Relaxed structures: TaNb3P4

A uniaxial stress strained TaNb3P4 along [100]. Positive strain is tensile. Indices refer to the conventional cell of the ordered crystal (C2). On the tetragonal axes of the simpler crystal in which Ta and Nb aren't told apart, [100] is of the type <110>. The atoms and the rest of the lattice relaxed, so that the only stress is the imposed one.

TaNb3P4 (C2), -0.5% uniaxial strain along [100], relaxed in PBEsol (GPAW):
{"group": "C2", "cell": {"a": 4.67, "b": 11.315, "c": 4.692, "beta": 90.11}, "sites": [["Nb", "2b", 0, 0.9995, 0.5], ["Nb", "4c", 0.2493, 0.7501, 0.7502], ["P", "2a", 0, 0.0826, 0], ["P", "2b", 0, 0.5827, 0.5], ["P", "4c", 0.2494, 0.3326, 0.7497], ["Ta", "2a", 0, 0.5004, 0]]}

TaNb3P4 (C2), -1.5% uniaxial strain along [100], relaxed in PBEsol (GPAW):
{"group": "C2", "cell": {"a": 4.623, "b": 11.376, "c": 4.69, "beta": 90.11}, "sites": [["Nb", "2b", 0, 0.9994, 0.5], ["Nb", "4c", 0.2493, 0.7498, 0.7502], ["P", "2a", 0, 0.0829, 0], ["P", "2b", 0, 0.5829, 0.5], ["P", "4c", 0.2494, 0.3328, 0.7498], ["Ta", "2a", 0, 0.5, 0]]}

TaNb3P4 (C2), -1.5% uniaxial strain along [100], other dimensions held, relaxed in PBEsol (GPAW):
{"group": "C2", "cell": {"a": 4.623, "b": 11.279, "c": 4.694, "beta": 90.09}, "sites": [["Nb", "2b", 0, 0.9995, 0.5], ["Nb", "4c", 0.2493, 0.75, 0.7502], ["P", "2a", 0, 0.0827, 0], ["P", "2b", 0, 0.5827, 0.5], ["P", "4c", 0.2494, 0.3326, 0.7497], ["Ta", "2a", 0, 0.5003, 0]]}
